Relaxed structures: Pr2Pt2In

The outermost plane of Pr on both faces of a (100) film of Pr2Pt2In was replaced by La, Ce or Gd. The film has 10 atoms in its cell. They relaxed, at the in-plane lattice that an earlier step gave it.

A (100) film of Pr2Pt2In, about 8 Å thick, spin-polarized, relaxed in PBEsol:
10
Lattice="7.7046 0 0 0 3.7547 0 0 0 19.4729" pbc="T T F"
Pr 6.592 0 6.548
Pt 1.078 1.877 6.961
In 3.795 1.877 7.816
Pt 6.538 1.877 8.746
Pr 1.259 0 9.127
Pr 5.111 0 10.346
Pt 2.686 1.877 10.727
In 7.647 1.877 11.656
Pt 4.93 1.877 12.512
Pr 2.74 0 12.925

A (100) film of Pr2Pt2In, about 8 Å thick, with La for the outermost Pr, spin-polarized, relaxed in PBEsol:
10
Lattice="7.7046 0 0 0 3.7547 0 0 0 19.3497" pbc="T T F"
La 6.545 0 6.446
Pt 1.083 1.877 6.885
In 3.793 1.877 7.761
Pt 6.568 1.877 8.687
Pr 1.273 0 9.059
Pr 5.125 0 10.291
Pt 2.715 1.877 10.663
In 7.645 1.877 11.589
Pt 4.935 1.877 12.465
La 2.693 0 12.903
